Crystal record: Na4GaI3Cl2 (Cm)

Na4GaI3Cl2 was modelled from Na4GaI5 (C2/m) by replacing 40% of the I by Cl in an ordered pattern.

How was it computed?
Structure relaxed by r2SCAN in our DFT code. Also run on that structure: the hybrid HSE06 (our DFT code). Relaxed separately: PBEsol (our DFT code).

Computing times, on virtual CPUs of a shared AMD EPYC server
Method | k-points | One run
r2SCAN (our DFT code) | 5×5×5 | 2.6 min on 1 CPU
PBEsol (our DFT code) | 5×5×5 | 93 s on 1 CPU
r2SCAN+rVV10 (our DFT code) | 5×5×5 | 67 s on 6 CPUs
DD-r2SCANH (VASP) | 3×3×3 | not given
HSE06 (our DFT code) | 3×3×3 | 56 s on 2 CPUs
One run is the wall time to compute the 10-atom cell from scratch, at fixed geometry with those k-points, plus any analysis of its bands, orbitals and charges, which differs between methods. One run of DD-r2SCANH (VASP) leaves out the run for its permittivity.

Spin-orbit coupling is left out of the properties listed below, though the crystal holds I. The formation energy's elemental references include the I2 molecule.

Where are the atoms?
The crystal is monoclinic (Cm). Its primitive cell in extended XYZ format, in Å:
10
Lattice="0 -4.3503 0 -7.2746 2.1751 0.0175 -1.953 2.1751 -9.4216" pbc="T T T"
Na -3.591 -2.175 -1.796
Na -6.297 2.175 -7.573
Na -6.527 0 -3.762
Na -2.341 0 -5.754
Ga -7.191 -2.175 -0.003
I -4.541 -2.175 -4.786
I -1.297 0 -2.755
I -4.011 0 -8.465
Cl -7.827 0 -6.407
Cl -5.174 0 -1.001

What does the calculation predict?
Band gap (eV): r2SCAN gives 3.73, HSE06 gives 4.15, PBEsol gives 3.20
Formation energy (eV/atom): r2SCAN gives −1.509, PBEsol gives −1.349
Volume per atom (Å³): r2SCAN gives 29.83, PBEsol gives 28.96
Mean static permittivity: r2SCAN gives 11.6, PBEsol gives 11.6

In r2SCAN the gap is indirect; the valence edge is mainly I p and Ga s. The hybrid DD-r2SCANH in the program VASP disagrees on the band gap, giving 5.33 eV. Local-orbital rev-vdW-DF2 in the program CP2K has no result, as its relaxation didn't settle in 14 steps.

What is known of its stability?
At 0 K, r2SCAN finds no imaginary vibration at the zone centre. Its r2SCAN energy of mixing from Na4GaI5 and Na4GaCl5 in the C2/m structure is +27 meV/atom.